Crystal record: BaCaHf2O6 (Imm2)

This crystal was built from BaCaTi2O6 (Imm2; itself made from BaTiO3 by substitution) by replacing Ti by Hf.

We optimised the atoms and lattice with plane-wave PBEsol in VASP, keeping the symmetry. We then ran r2SCAN (VASP) on the result. For comparison we relaxed it with the machine-learned potential MACE-MPA-0.

Computing times, on virtual CPUs of a shared server
Method | k-points | One run
PBEsol (VASP) | 7×7×7 | 2.6 min on 4 CPUs
r2SCAN (VASP) | 7×7×7 | 4.3 min on 8 CPUs
MACE-MPA-0 | n/a | under 1 s on 1 CPU
One run is the wall time to compute the 10-atom cell from scratch, at fixed geometry with those k-points, plus any analysis of its bands, orbitals and charges, which differs between methods.

Method | Band gap (eV) | Formation energy (eV/atom) | Volume per atom (Å³) | Harmonic-mean electron mass (m_e)
PBEsol | 4.05 | −3.460 | 13.53 | 0.798
MACE-MPA-0 | n/a | −3.504 | 14.01 | n/a
r2SCAN | 4.69 | n/a | n/a | n/a

In PBEsol the valence edge is mainly O p; the conduction edge is mainly Hf d.

At 0 K, MACE-MPA-0 finds it unstable, with imaginary vibration at the zone centre (down to 58i cm⁻¹).

{"space_group": "Imm2 (No. 44)", "abc_angstrom": [5.804, 8.091, 5.762], "angles": [90, 90, 90], "sites": [["O", "8e", 0.2665, 0.2081, 0.2726], ["O", "2b", 0, 0.5, 0.4027], ["O", "2a", 0, 0, 0.5554], ["Ca", "2b", 0.5, 0, 0.4803], ["Hf", "4d", 0, 0.2507, 0.503], ["Ba", "2a", 0, 0, 0.0057]]}

Ca has 5 O at 2.43 to 2.47 Å; Hf has 6 O at 2.05 to 2.10 Å.